Relaxed structures: HgZn3S2Se2

The amount of Sb in HgZn3S2Se2 was varied, by putting it in place of one S atom (next to 4 Zn) in cells of 32 and 16 atoms. In each cell the atoms and the lattice relaxed.

Sb substituting for S (next to 4 Zn) in HgZn3S2Se2 (Amm2), 12.5% Sb, spin-polarized, relaxed in PBEsol (Quantum ESPRESSO):
{"group": "Cmm2", "cell": {"a": 7.93, "b": 15.99, "c": 11.432}, "sites": [["Hg", "4c", 0.25, 0.25, 0.9954], ["Hg", "4d", 0.247, 0.5, 0.4988], ["S", "2a", 0, 0, 0.3625], ["S", "2a", 0, 0, 0.8755], ["S", "2b", 0, 0.5, 0.3595], ["S", "4e", 0, 0.2443, 0.8596], ["S", "4e", 0, 0.2526, 0.3735], ["Sb", "2b", 0, 0.5, 0.8705], ["Se", "8f", 0.2454, 0.1208, 0.1356], ["Se", "8f", 0.2462, 0.1341, 0.6265], ["Zn", "4c", 0.25, 0.25, 0.4872], ["Zn", "4d", 0.2358, 0, 0.0052], ["Zn", "4e", 0, 0.1211, 0.7551], ["Zn", "4e", 0, 0.1275, 0.2634], ["Zn", "4e", 0, 0.3658, 0.7484], ["Zn", "4e", 0, 0.375, 0.2553]]}

Sb substituting for S (next to 4 Zn) in HgZn3S2Se2 (Amm2), 25% Sb, relaxed in PBEsol (Quantum ESPRESSO):
16
Lattice="0 8.0881 0 8.1397 0 0 -4.0699 4.0441 -5.6269" pbc="T T T"
Se 0.003 5.947 -4.145
Se 4.067 5.947 -4.145
Se 0.003 10.229 -4.145
Se 4.067 10.229 -4.145
Zn 6.105 2.031 -2.751
Zn 2.035 2.143 -2.794
Zn 2.035 5.946 -2.794
Zn 6.105 6.057 -2.751
S 6.105 4.044 -1.553
S 2.035 4.044 -1.518
S 6.105 8.088 -1.451
Sb 2.035 8.088 -1.4
Zn 4.212 8.088 -0.067
Zn 7.997 8.088 -0.067
Hg 4.085 4.044 -0.017
Hg 8.124 4.044 -0.017
